Relaxed structures: KYS2

The amount of As in KYS2 was varied, by putting it in place of one S atom in cells of 28, 16 and 8 atoms. In each cell the atoms and the lattice relaxed.

As substituting for S in KYS2 (R-3m), 7.14% As, spin-polarized, relaxed in r2SCAN (VASP):
{"group": "R3", "cell": {"a": 10.781, "c": 21.89}, "sites": [["As", "3a", 0, 0, 0.7363], ["K", "3a", 0, 0, 0.5007], ["K", "9b", 0.0459, 0.8086, 0.1663], ["K", "9b", 0.1357, 0.4179, 0.5006], ["S", "3a", 0, 0, 0.2653], ["S", "9b", 0.0435, 0.8098, 0.4005], ["S", "9b", 0.0516, 0.8131, 0.9313], ["S", "9b", 0.1435, 0.4323, 0.7336], ["S", "9b", 0.1465, 0.4314, 0.2674], ["Y", "3a", 0, 0, 0.9991], ["Y", "9b", 0.0498, 0.8024, 0.6667], ["Y", "9b", 0.1416, 0.4298, 0.9998]]}

As substituting for S in KYS2 (R-3m), 7.14% As, spin-polarized, relaxed in PBE (VASP):
{"group": "R3", "cell": {"a": 10.792, "c": 22.086}, "sites": [["As", "3a", 0, 0, 0.2631], ["K", "3a", 0, 0, 0.4995], ["K", "9b", 0.0505, 0.2477, 0.1658], ["K", "9b", 0.1414, 0.712, 0.5005], ["S", "3a", 0, 0, 0.7343], ["S", "9b", 0.0449, 0.2349, 0.9336], ["S", "9b", 0.0482, 0.2359, 0.3992], ["S", "9b", 0.1433, 0.711, 0.2666], ["S", "9b", 0.1456, 0.7175, 0.7346], ["Y", "3a", 0, 0, 0.0008], ["Y", "9b", 0.0455, 0.2369, 0.6668], ["Y", "9b", 0.1368, 0.7161, 0.0003]]}

As substituting for S in KYS2 (R-3m), 12.5% As, spin-polarized, relaxed in r2SCAN (VASP):
{"group": "R3m", "cell": {"a": 8.098, "c": 22.328}, "sites": [["As", "3a", 0, 0, 0.2591], ["K", "3a", 0, 0, 0.5017], ["K", "9b", 0.0089, 0.5044, 0.498], ["S", "3a", 0, 0, 0.7342], ["S", "9b", 0.1669, 0.3339, 0.6007], ["S", "9b", 0.167, 0.3339, 0.0676], ["Y", "3a", 0, 0, 0.0008], ["Y", "9b", 0.1677, 0.3354, 0.3351]]}

As substituting for S in KYS2 (R-3m), 25% As, spin-polarized, relaxed in r2SCAN (VASP):
8
Lattice="3.4749 0 -2.0062 0 0 4.0125 1.1583 -15.3041 -2.0062" pbc="T T T"
K 3.475 -11.575 -2.006
As 3.475 -6.025 -2.006
S 2.317 -13.732 0
Y 2.317 -7.896 0
S 2.317 -1.418 0
Y 1.158 -15.237 2.006
S 1.158 -9.364 2.006
K 1.158 -3.623 2.006

As substituting for S in KYS2 (R-3m), 25% As, spin-polarized, relaxed in PBE (VASP):
8
Lattice="3.4811 0 -2.0098 0 0 4.0196 1.1604 -15.4196 -2.0098" pbc="T T T"
K 3.481 -11.666 -2.01
As 3.481 -6.073 -2.01
S 2.321 -13.844 0
Y 2.321 -7.961 0
S 2.321 -1.418 0
Y 1.16 -15.351 2.01
S 1.16 -9.427 2.01
K 1.16 -3.648 2.01
